Relaxed structures: TaV4

Films of TaV4 with (110) faces were cut to different thicknesses. Each has the bulk's composition, and bare surfaces. Indices refer to the conventional cell of the ordered crystal (C2/m). On the cubic axes of the simpler crystal in which V and Ta aren't told apart, (110) is of the type {321}. The in-plane lattice was held at the bulk's, and all atoms relaxed.

The (110) surface of TaV4 (C2/m), 4.1 Å film, relaxed in PBE (GPAW):
5
Lattice="2.6987 0.0015 0 -0.8762 6.6259 0 0 0 16.1934" pbc="T T F"
V 2.378 0.571 6.698
V 1.403 2.823 7.398
Ta 0.472 5.226 8.097
V 0.418 1.003 8.796
V 2.142 3.256 9.495

The (110) surface of TaV4 (C2/m), 8.1 Å film, relaxed in PBE (GPAW):
10
Lattice="2.6987 0.0015 0 -0.8762 6.6259 0 0 0 20.2547" pbc="T T F"
V 2.26 0.76 6.708
V 1.427 2.746 7.342
Ta 0.478 5.215 8.016
V 0.444 1.005 8.994
V 2.239 3.331 9.709
V 1.404 5.721 10.546
V 1.376 1.42 11.261
Ta 0.466 3.836 12.239
V -0.483 6.305 12.912
V 2.259 1.666 13.546

The (110) surface of TaV4 (C2/m), 12.2 Å film, relaxed in PBE (GPAW):
15
Lattice="2.6987 0.0015 0 -0.8762 6.6259 0 0 0 24.3159" pbc="T T F"
V 2.273 0.796 6.724
V 1.425 2.772 7.349
Ta 0.48 5.243 8.014
V 0.446 1.016 9.002
V 2.235 3.34 9.692
V 1.414 5.765 10.539
V 1.379 1.383 11.324
Ta 0.472 3.825 12.158
V -0.436 6.266 12.992
V 2.227 1.886 13.777
V 1.407 4.312 14.624
V 1.373 0.008 15.314
Ta 0.463 2.407 16.302
V -0.482 4.878 16.967
V 2.245 0.229 17.592
